Relaxed structures: Ag2ZnSiS4

In Ag2ZnSiS4, one Si atom in 4 was replaced by B, Ga or Ge. All runs used one cell of 32 atoms, in which the atoms and the lattice relaxed.

Ag2ZnSiS4 (Pmn21), relaxed in r2SCAN+D3(BJ)-ATM:
{"group": "Pmn2_1", "cell": {"a": 7.279, "b": 7.017, "c": 6.42}, "sites": [["Ag", "4b", 0.2387, 0.1671, 0.9993], ["S", "2a", 0, 0.3915, 0.8428], ["S", "2a", 0, 0.6526, 0.3139], ["S", "4b", 0.2394, 0.8211, 0.8888], ["Si", "2a", 0, 0.6646, 0.9831], ["Zn", "2a", 0, 0.3613, 0.4787]]}

B substituting for Si in Ag2ZnSiS4 (Pmn21), 1 in 4, relaxed in r2SCAN:
32
Lattice="0 7.0025 6.3701 0 -7.0434 6.4141 7.1956 -0.0204 6.3921" pbc="T T T"
Ag 1.841 1.163 3.097
Zn 0 -2.571 3.456
S 1.887 -1.238 3.939
S 0 2.395 4.398
S 0 -4.57 4.577
B 0 -4.708 6.514
Ag 1.57 -1.248 6.489
Ag 5.634 -1.11 6.451
Si 0 2.285 6.517
Zn 3.681 2.523 6.487
S 1.588 -5.693 7.046
S 5.608 1.33 7.024
S 1.764 1.21 7.101
S 0 -2.974 7.355
S 3.635 -2.41 7.539
S 0 4.188 7.458
S 3.561 4.613 7.517
Ag 5.355 1.143 9.489
Ag 1.728 1.167 9.631
Zn 0 -2.64 9.664
Si 3.596 -2.366 9.679
Si 3.599 4.657 9.657
S 1.841 -1.308 10.296
S 5.309 -1.258 10.331
S 5.354 5.715 10.274
S 3.6 -4.313 10.536
S 3.595 2.71 10.514
Ag 1.561 -1.131 12.843
Ag 5.626 -1.269 12.881
Zn 3.515 2.503 12.879
S 5.431 1.19 13.494
Ag 5.467 1.146 16.023

B substituting for Si in Ag2ZnSiS4 (Pmn21), 1 in 4, relaxed in PBEsol:
32
Lattice="0 6.8807 6.3253 0 -6.9122 6.3594 7.1513 -0.0157 6.3423" pbc="T T T"
Ag 1.83 1.177 3.074
Zn 0 -2.509 3.435
S 1.867 -1.178 3.92
S 0 2.333 4.348
S 0 -4.508 4.533
Ag 1.579 -1.242 6.411
Ag 5.586 -1.114 6.379
Zn 3.658 2.468 6.449
B 0 -4.631 6.464
Si 0 2.24 6.476
S 1.576 -5.614 7.006
S 5.575 1.283 6.989
S 1.764 1.163 7.07
S 0 -2.897 7.285
S 0 4.152 7.408
S 3.536 4.561 7.44
S 3.615 -2.336 7.457
Ag 5.321 1.161 9.416
Ag 1.719 1.174 9.547
Zn 0 -2.574 9.579
Si 3.575 -2.308 9.604
Si 3.577 4.589 9.587
S 1.819 -1.248 10.231
S 5.333 5.649 10.214
S 5.285 -1.194 10.263
S 3.57 2.633 10.439
S 3.581 -4.264 10.457
Ag 1.565 -1.13 12.721
Ag 5.573 -1.258 12.753
Zn 3.493 2.452 12.791
S 5.388 1.147 13.412
Ag 5.433 1.158 15.889

B substituting for Si in Ag2ZnSiS4 (Pmn21), 1 in 4, relaxed in r2SCAN+D3(BJ)-ATM:
32
Lattice="0 6.9737 6.3409 0 -7.0213 6.3922 7.1567 -0.0238 6.3666" pbc="T T T"
Ag 1.839 1.158 3.08
Zn 0 -2.559 3.448
S 1.874 -1.225 3.927
S 0 2.381 4.376
S 0 -4.555 4.558
Ag 5.605 -1.115 6.427
B 0 -4.698 6.489
Ag 1.554 -1.25 6.464
Si 0 2.269 6.49
Zn 3.659 2.51 6.459
S 1.583 -5.683 7.018
S 5.573 1.315 6.992
S 1.761 1.196 7.071
S 0 -2.972 7.334
S 0 4.166 7.432
S 3.614 -2.401 7.506
S 3.543 4.596 7.48
Ag 5.318 1.135 9.447
Zn 0 -2.636 9.633
Si 3.577 -2.358 9.642
Ag 1.722 1.156 9.589
Si 3.579 4.64 9.616
S 5.329 5.696 10.233
S 1.828 -1.301 10.258
S 5.283 -1.249 10.293
S 3.581 -4.3 10.497
S 3.575 2.698 10.472
Ag 5.603 -1.274 12.831
Ag 1.552 -1.139 12.793
Zn 3.497 2.487 12.826
S 5.396 1.172 13.438
Ag 5.434 1.132 15.955

B substituting for Si in Ag2ZnSiS4 (Pmn21), 1 in 4, relaxed in HSE06:
32
Lattice="0 7.0265 6.4018 0 -7.0547 6.4319 7.2477 -0.0141 6.4168" pbc="T T T"
Ag 1.837 1.165 3.119
Zn 0 -2.59 3.454
S 1.908 -1.257 3.948
S 0 2.405 4.425
S 0 -4.594 4.595
B 0 -4.701 6.529
Ag 1.627 -1.247 6.51
Ag 5.631 -1.096 6.469
Si 0 2.31 6.544
Zn 3.709 2.529 6.522
S 1.582 -5.684 7.074
S 1.758 1.234 7.136
S 5.666 1.356 7.059
S 0 -2.96 7.352
S 0 4.222 7.464
S 3.664 -2.412 7.582
S 3.584 4.628 7.567
Ag 5.411 1.151 9.536
Zn 0 -2.638 9.684
Si 3.622 -2.369 9.721
Ag 1.755 1.184 9.678
Si 3.625 4.672 9.706
S 1.866 -1.312 10.328
S 5.381 5.729 10.313
S 5.339 -1.271 10.365
S 3.618 -4.314 10.571
S 3.629 2.726 10.556
Ag 5.621 -1.261 12.927
Ag 1.617 -1.11 12.885
Zn 3.539 2.515 12.939
S 5.49 1.22 13.552
Ag 5.493 1.17 16.095

Ga substituting for Si in Ag2ZnSiS4 (Pmn21), 1 in 4, relaxed in r2SCAN:
32
Lattice="0 7.072 6.4755 0 -7.0499 6.4518 7.3301 0.0111 6.4637" pbc="T T T"
Zn 0 -2.587 3.309
Ag 1.943 1.204 3.266
S 1.897 -1.277 3.943
S 0 -4.651 4.276
S 0 2.475 4.403
Ag 1.758 -1.169 6.483
Ag 5.513 -1.178 6.491
Si 0 2.391 6.543
Ga 0 -4.706 6.553
Zn 3.674 2.524 6.641
S 1.856 -5.843 7.213
S 5.474 1.218 7.225
S 1.735 1.294 7.164
S 0 4.34 7.411
S 0 -2.642 7.494
S 3.645 -2.457 7.677
S 3.685 4.604 7.689
Ag 1.957 1.215 9.706
Ag 5.387 1.215 9.73
Zn 0 -2.489 9.798
Si 3.669 -2.338 9.814
Si 3.661 4.723 9.825
S 5.433 -1.266 10.407
S 1.933 -1.236 10.425
S 5.397 5.825 10.437
S 3.668 -4.262 10.727
S 3.662 2.799 10.739
Ag 5.572 -1.158 12.946
Ag 1.817 -1.167 12.955
Zn 3.656 2.535 13.105
S 5.595 1.305 13.628
Ag 5.373 1.226 16.17

Ga substituting for Si in Ag2ZnSiS4 (Pmn21), 1 in 4, relaxed in PBEsol:
32
Lattice="0 6.9391 6.4227 0 -6.919 6.4009 7.2993 0.0101 6.4118" pbc="T T T"
Ag 1.93 1.202 3.235
Zn 0 -2.519 3.285
S 1.883 -1.224 3.932
S 0 2.4 4.345
Ag 1.767 -1.164 6.415
Ag 5.473 -1.183 6.429
Ga 0 -4.618 6.505
Si 0 2.343 6.494
Zn 3.661 2.462 6.588
S 1.738 1.243 7.126
S 1.848 -5.761 7.178
S 5.451 1.168 7.189
S 0 4.303 7.349
S 0 -2.55 7.43
S 3.623 -2.39 7.594
S 3.676 4.539 7.605
Ag 1.933 1.206 9.61
Ag 5.37 1.212 9.647
Zn 0 -2.431 9.724
Si 3.653 -2.292 9.739
Si 3.647 4.637 9.75
S 5.416 -1.214 10.344
S 1.915 -1.188 10.364
S 5.384 5.741 10.375
S 3.659 -4.229 10.639
S 3.64 2.7 10.65
S 0 2.357 10.65
Ag 1.826 -1.173 12.84
Ag 5.532 -1.154 12.827
Zn 3.638 2.472 12.999
S 5.561 1.253 13.538
Ag 5.366 1.216 16.021

Ga substituting for Si in Ag2ZnSiS4 (Pmn21), 1 in 4, relaxed in r2SCAN+D3(BJ)-ATM:
32
Lattice="0 7.0488 6.4519 0 -7.0235 6.4248 7.2875 0.0126 6.4384" pbc="T T T"
Zn 0 -2.578 3.299
Ag 1.942 1.202 3.255
S 1.881 -1.264 3.928
S 0 -4.639 4.254
S 0 2.465 4.382
Ga 0 -4.693 6.525
Ag 1.744 -1.163 6.453
Ag 5.49 -1.175 6.461
Si 0 2.38 6.517
Zn 3.653 2.518 6.62
S 1.729 1.283 7.138
S 1.848 -5.829 7.185
S 5.44 1.208 7.199
S 0 4.322 7.387
S 0 -2.636 7.465
S 3.623 -2.444 7.644
S 3.664 4.592 7.658
Ag 1.96 1.217 9.666
Ag 5.345 1.214 9.693
Zn 0 -2.477 9.76
Si 3.648 -2.322 9.775
Si 3.64 4.714 9.788
S 5.407 -1.251 10.366
S 1.916 -1.221 10.383
S 5.371 5.815 10.397
S 3.646 -4.24 10.691
S 3.642 2.796 10.705
Ag 1.798 -1.163 12.899
Ag 5.544 -1.15 12.891
Zn 3.635 2.531 13.058
S 5.559 1.296 13.576
Ag 5.327 1.229 16.104

Ga substituting for Si in Ag2ZnSiS4 (Pmn21), 1 in 4, relaxed in HSE06:
32
Lattice="0 7.0955 6.5033 0 -7.0757 6.4821 7.3835 0.0099 6.4927" pbc="T T T"
Zn 0 -2.596 3.322
Ag 1.931 1.209 3.277
S 1.925 -1.296 3.963
S 0 -4.664 4.314
S 0 2.484 4.437
Ag 1.784 -1.178 6.515
Ag 5.535 -1.182 6.525
Ga 0 -4.717 6.595
Si 0 2.406 6.575
Zn 3.7 2.531 6.664
S 1.863 -5.854 7.246
S 1.736 1.311 7.191
S 5.52 1.232 7.256
S 0 4.357 7.433
S 0 -2.642 7.521
S 3.67 -2.465 7.725
S 3.713 4.621 7.736
Ag 1.934 1.218 9.745
Zn 0 -2.497 9.842
Ag 5.452 1.218 9.77
Si 3.697 -2.355 9.86
Si 3.687 4.731 9.871
S 1.963 -1.256 10.475
S 5.458 -1.286 10.456
S 5.421 5.83 10.486
S 3.699 -4.287 10.754
S 3.685 2.799 10.765
Ag 1.848 -1.172 13.018
Ag 5.599 -1.168 13.008
Zn 3.683 2.541 13.156
S 5.648 1.321 13.684
Ag 5.449 1.228 16.238

Ge substituting for Si in Ag2ZnSiS4 (Pmn21), 1 in 4, relaxed in r2SCAN:
32
Lattice="0 7.0638 6.4671 0 -7.0478 6.4499 7.3526 0.008 6.4585" pbc="T T T"
Zn 0 -2.549 3.331
Ag 1.927 1.184 3.262
S 1.918 -1.277 3.938
S 0 -4.624 4.334
S 0 2.463 4.429
Ag 1.791 -1.153 6.451
Ag 5.552 -1.181 6.466
Ge 0 -4.665 6.555
Si 0 2.389 6.562
Zn 3.659 2.552 6.609
S 1.819 -5.811 7.196
S 5.534 1.245 7.205
S 1.744 1.287 7.174
S 0 4.32 7.445
S 0 -2.658 7.487
S 3.666 -2.457 7.671
S 3.686 4.599 7.679
Ag 1.954 1.181 9.687
Ag 5.426 1.192 9.72
Zn 0 -2.521 9.835
Si 3.677 -2.362 9.8
Si 3.675 4.694 9.809
S 1.933 -1.258 10.41
S 5.435 -1.269 10.397
S 5.42 5.798 10.418
S 3.677 -4.28 10.71
S 3.675 2.776 10.718
Ag 1.801 -1.173 12.924
Ag 5.561 -1.145 12.91
Zn 3.694 2.56 13.067
S 5.608 1.295 13.632
Ag 5.399 1.189 16.146

Ge substituting for Si in Ag2ZnSiS4 (Pmn21), 1 in 4, relaxed in PBEsol:
32
Lattice="0 6.9249 6.4152 0 -6.9132 6.4024 7.3274 0.0059 6.4088" pbc="T T T"
Ag 1.909 1.185 3.222
Zn 0 -2.481 3.309
S 1.905 -1.222 3.929
S 0 -4.557 4.279
S 0 2.389 4.374
Ag 1.79 -1.158 6.391
Ag 5.518 -1.189 6.407
Ge 0 -4.583 6.511
Si 0 2.334 6.515
Zn 3.649 2.483 6.558
S 1.747 1.231 7.135
S 1.821 -5.734 7.163
S 5.507 1.186 7.17
S 0 -2.562 7.432
S 0 4.278 7.384
S 3.649 -2.388 7.593
S 3.678 4.531 7.599
Ag 1.928 1.179 9.596
Ag 5.418 1.191 9.631
Si 3.664 -2.312 9.73
Si 3.663 4.607 9.737
Zn 0 -2.458 9.765
S 5.423 -1.216 10.338
S 1.919 -1.206 10.352
S 5.408 5.713 10.358
S 3.667 -4.243 10.625
S 3.661 2.676 10.632
Ag 1.809 -1.183 12.815
Ag 5.538 -1.152 12.799
Zn 3.678 2.489 12.967
S 5.581 1.237 13.544
Ag 5.399 1.185 16.005

Ge substituting for Si in Ag2ZnSiS4 (Pmn21), 1 in 4, relaxed in r2SCAN+D3(BJ)-ATM:
32
Lattice="0 7.0366 6.4435 0 -7.019 6.4246 7.3116 0.0088 6.434" pbc="T T T"
Ag 1.922 1.183 3.248
Zn 0 -2.538 3.321
S 1.902 -1.263 3.923
S 0 -4.608 4.314
S 0 2.452 4.409
Ag 1.778 -1.15 6.424
Ag 5.528 -1.178 6.438
Ge 0 -4.65 6.53
Si 0 2.375 6.537
Zn 3.639 2.542 6.587
S 1.739 1.274 7.148
S 1.812 -5.795 7.17
S 5.5 1.232 7.179
S 0 4.301 7.421
S 0 -2.649 7.461
S 3.647 -2.445 7.639
S 3.665 4.583 7.648
Ag 1.952 1.181 9.648
Ag 5.39 1.191 9.682
Zn 0 -2.508 9.798
Si 3.657 -2.347 9.763
Si 3.655 4.681 9.772
S 5.409 -1.255 10.357
S 1.918 -1.243 10.37
S 5.394 5.785 10.38
S 3.657 -4.258 10.673
S 3.655 2.77 10.683
Ag 1.783 -1.17 12.872
Ag 5.533 -1.142 12.858
Zn 3.673 2.55 13.021
S 5.573 1.283 13.582
Ag 5.36 1.19 16.082

Ge substituting for Si in Ag2ZnSiS4 (Pmn21), 1 in 4, relaxed in HSE06:
32
Lattice="0 7.0899 6.4854 0 -7.0775 6.4721 7.416 0.0062 6.4788" pbc="T T T"
Zn 0 -2.56 3.337
Ag 1.922 1.181 3.278
S 1.95 -1.299 3.952
S 0 -4.641 4.361
S 0 2.469 4.451
Ag 1.819 -1.154 6.482
Ag 5.585 -1.184 6.495
Ge 0 -4.681 6.58
Si 0 2.402 6.583
Zn 3.689 2.566 6.62
S 1.82 -5.818 7.218
S 1.746 1.308 7.195
S 5.596 1.266 7.224
S 0 -2.67 7.497
S 0 4.339 7.452
S 3.697 -2.464 7.702
S 3.718 4.62 7.708
Ag 1.942 1.175 9.725
Si 3.709 -2.381 9.831
Ag 5.494 1.187 9.756
Si 3.707 4.702 9.838
Zn 0 -2.537 9.863
S 1.964 -1.283 10.443
S 5.466 -1.293 10.431
S 5.452 5.8 10.45
S 3.71 -4.306 10.723
S 3.706 2.778 10.73
Ag 1.831 -1.178 12.973
Ag 5.597 -1.148 12.96
Zn 3.727 2.572 13.098
S 5.67 1.314 13.674
Ag 5.474 1.181 16.204
